Relaxed structures: PtCu3Al6

One point defect at a time was put into PtCu3Al6: Cu vacancy (site 2 of 3); Al-on-Cu antisite (site 2 of 3). The perfect cell has 30 atoms. Its lattice was held, and the atoms relaxed.

A neutral Cu vacancy (site 2 of 3) in PtCu3Al6 (P3m1), 30-atom cell, relaxed in r2SCAN (VASP):
{"group": "P31m", "cell": {"a": 7.2, "c": 10.008}, "sites": [["Al", "1a", 0, 0, 0.1672], ["Al", "1a", 0, 0, 0.6833], ["Al", "2b", "1/3", "2/3", 0.1786], ["Al", "2b", "1/3", "2/3", 0.6768], ["Al", "3c", 0, 0.327, 0.822], ["Al", "3c", 0, 0.3324, 0.3255], ["Al", "3c", 0, 0.6668, 0.497], ["Al", "3c", 0, 0.6785, 0.0044], ["Cu", "1a", 0, 0, 0.4245], ["Cu", "2b", "1/3", "2/3", 0.4261], ["Cu", "2b", "1/3", "2/3", 0.9182], ["Cu", "3c", 0, 0.3332, 0.5775], ["Pt", "3c", 0, 0.34, 0.0762]]}

A neutral Cu vacancy (site 2 of 3) in PtCu3Al6 (P3m1), 30-atom cell, relaxed in PBEsol (GPAW):
{"group": "P31m", "cell": {"a": 7.209, "c": 10.014}, "sites": [["Al", "1a", 0, 0, 0.1674], ["Al", "1a", 0, 0, 0.6854], ["Al", "2b", "1/3", "2/3", 0.1793], ["Al", "2b", "1/3", "2/3", 0.6776], ["Al", "3c", 0, 0.3276, 0.8217], ["Al", "3c", 0, 0.332, 0.3251], ["Al", "3c", 0, 0.6668, 0.4974], ["Al", "3c", 0, 0.6798, 0.0024], ["Cu", "1a", 0, 0, 0.4254], ["Cu", "2b", "1/3", "2/3", 0.427], ["Cu", "2b", "1/3", "2/3", 0.9195], ["Cu", "3c", 0, 0.3331, 0.5768], ["Pt", "3c", 0, 0.3409, 0.0756]]}

A neutral Al-on-Cu antisite (site 2 of 3) in PtCu3Al6 (P3m1), 30-atom cell, relaxed in r2SCAN (VASP):
{"group": "P31m", "cell": {"a": 7.2, "c": 10.008}, "sites": [["Al", "1a", 0, 0, 0.193], ["Al", "1a", 0, 0, 0.6765], ["Al", "1a", 0, 0, 0.9296], ["Al", "2b", "1/3", "2/3", 0.1765], ["Al", "2b", "1/3", "2/3", 0.6712], ["Al", "3c", 0, 0.3362, 0.3269], ["Al", "3c", 0, 0.3442, 0.8176], ["Al", "3c", 0, 0.6512, 0.0093], ["Al", "3c", 0, 0.6647, 0.4953], ["Cu", "1a", 0, 0, 0.4306], ["Cu", "2b", "1/3", "2/3", 0.4206], ["Cu", "2b", "1/3", "2/3", 0.9122], ["Cu", "3c", 0, 0.3315, 0.5766], ["Pt", "3c", 0, 0.3208, 0.0774]]}

A neutral Al-on-Cu antisite (site 2 of 3) in PtCu3Al6 (P3m1), 30-atom cell, relaxed in PBEsol (GPAW):
{"group": "P31m", "cell": {"a": 7.209, "c": 10.014}, "sites": [["Al", "1a", 0, 0, 0.194], ["Al", "1a", 0, 0, 0.6769], ["Al", "1a", 0, 0, 0.9295], ["Al", "2b", "1/3", "2/3", 0.177], ["Al", "2b", "1/3", "2/3", 0.6717], ["Al", "3c", 0, 0.3365, 0.3264], ["Al", "3c", 0, 0.3453, 0.8169], ["Al", "3c", 0, 0.6509, 0.0093], ["Al", "3c", 0, 0.6648, 0.4959], ["Cu", "1a", 0, 0, 0.4317], ["Cu", "2b", "1/3", "2/3", 0.4214], ["Cu", "2b", "1/3", "2/3", 0.9133], ["Cu", "3c", 0, 0.3315, 0.5757], ["Pt", "3c", 0, 0.3201, 0.0763]]}
